Relaxed structures: WTiO4

Films of WTiO4 with (100) faces were cut to different thicknesses. Each has the bulk's composition, and bare surfaces. The in-plane lattice was held at the bulk's, and all atoms relaxed.

WTiO4 (I-4m2), relaxed in LDA (VASP):
{"group": "I-4m2", "cell": {"a": 3.881, "c": 8.437}, "sites": [["O", "4e", 0, 0, 0.2455], ["O", "4f", 0, 0.5, 0.5088], ["Ti", "2a", 0, 0, 0], ["W", "2d", 0, 0.5, 0.75]]}

The (100) surface of WTiO4 (I-4m2), 3.9 Å film, relaxed in LDA (VASP):
12
Lattice="3.8808 0 0 0 8.4374 0 0 0 14.9404" pbc="T T F"
O 0 4.42 6.015
O 1.94 6.248 6.3
O 1.94 2.274 6.394
Ti 1.94 4.277 6.533
O 0 8.182 6.649
W 0 6.239 6.789
W 1.94 2.02 8.152
O 1.94 3.964 8.292
Ti 0 0.058 8.407
O 0 6.492 8.547
O 0 2.03 8.64
O 1.94 0.202 8.925

The (100) surface of WTiO4 (I-4m2), 5.8 Å film, relaxed in LDA (VASP):
18
Lattice="3.8808 0 0 0 8.4374 0 0 0 16.8807" pbc="T T F"
O 1.94 6.102 5.583
W 0 6.379 5.974
O 0 4.43 6.2
O 0 8.092 6.485
O 1.94 2.509 6.642
Ti 1.94 4.382 6.628
O 1.94 0.062 8.44
O 0 1.925 8.44
W 1.94 2.009 8.44
O 1.94 4.27 8.44
O 0 6.331 8.44
Ti 0 8.098 8.44
O 1.94 2.509 10.239
Ti 1.94 4.382 10.253
O 0 8.092 10.396
O 0 4.43 10.681
W 0 6.379 10.907
O 1.94 6.102 11.298
